Computed properties of CaPtNiGa2 (I-4m2)

This crystal was built from CaRuNiGa2 (I-4m2) by replacing Ru by Pt.

How was it computed?
We optimised the atoms and lattice with plane-wave r2SCAN in our DFT code, keeping the symmetry. For comparison we relaxed it with the hybrid HSE06 (our DFT code).

Computing times, on virtual CPUs of a shared AMD EPYC server
Method | k-points | One run
r2SCAN (our DFT code) | 9×9×9 | 54 s on 1 CPU
MS-PBEl (VASP) | 9×9×9 | not given
r2SCAN+rVV10 (our DFT code) | 9×9×9 | 33 s on 1 CPU
HSE06 (our DFT code) | 7×7×7 | 41 s on 4 CPUs
HSEsol (our DFT code) | 7×7×7 | 41 s on 4 CPUs
PBEsol+DMFT (w2dynamics) | 12×12×12 | not given
One run is the wall time to compute the 5-atom cell from scratch, at fixed geometry with those k-points, plus any analysis of its bands, orbitals and charges, which differs between methods. DMFT's k-points and times are for primitive cells, which can have fewer atoms, and one run covers its bands and all the iterations of its loop.

The properties listed below are for a state with no moment on Ni. The plasma energy is the unscreened one, from the bands' slopes on the Fermi surface, which was sampled on a fine grid of its own, and not on the k-mesh. It is not the plasmon's energy, which is shifted by transitions between bands. Among metals that have been measured, Drude fits to optical data mostly come within 10% of such values for simple and noble metals. They are up to about 40% lower for transition metals and their compounds, and lower still for strongly correlated ones. The mean over directions is a root mean square. Spin-orbit coupling can matter with Pt: in tests on metals with 5d elements, it lowered the plasma energy by 5% typically and 17% at most. The resistivity is only the part that phonons cause in a perfect, ordered crystal, by the Boltzmann equation with harmonic phonons and no thermal expansion. In tests, half of 74 compounds measured 1.1 to 2 times r2SCAN's value, or 1.2 to 2.1 times PBEsol's, in part from their defects. A quarter measured more, carbides often several times as much, and a few about a third less than was computed. Spin-orbit coupling is left out, and can matter with Pt: in tests with Ta, W, Re, Ir and Pt, leaving it out put the resistivity 4 to 36% low. The mean over directions is the inverse of the mean conductivity, and is near a polycrystal's value. HSE06 tends to make a metal's bands too wide and its moments too large, so a GGA is often nearer to measurement.

What does the calculation predict?
Property | Method and value
Formation energy (eV/atom) | r2SCAN gives −0.674, HSE06 gives −0.674
Volume per atom (Å³) | r2SCAN gives 17.50, HSE06 gives 17.61
Resistivity from phonons at 300 K (mean over directions), in μΩ cm | r2SCAN gives 20.6
Drude plasma energy (mean over directions), in eV | r2SCAN gives 4.43

It has no band gap in r2SCAN. It has none in HSE06 or HSEsol either. Dynamical mean-field theory (PBEsol+DMFT in w2dynamics; U = 8.5 eV and J = 0.93 eV on Ni d) describes the paramagnet at 600 K. Such results depend on U and J. The paramagnet is a Fermi liquid. It has a mass enhancement of 1.2 and no large unscreened d moment.

What is known of its stability?
At 0 K, r2SCAN finds no imaginary vibration in a supercell of 320 atoms.

Where are the atoms?
data_CaPtNiGa2
_symmetry_space_group_name_H-M 'I-4m2'
_symmetry_Int_Tables_number 119
_cell_length_a 4.041
_cell_length_b 4.041
_cell_length_c 10.722
_cell_angle_alpha 90
_cell_angle_beta 90
_cell_angle_gamma 90
loop_
_atom_site_label
_atom_site_fract_x
_atom_site_fract_y
_atom_site_fract_z
Ca1 0 0 0
Ni1 0 0.5 0.25
Ga1 0 0 0.379
Pt1 0.5 0 0.25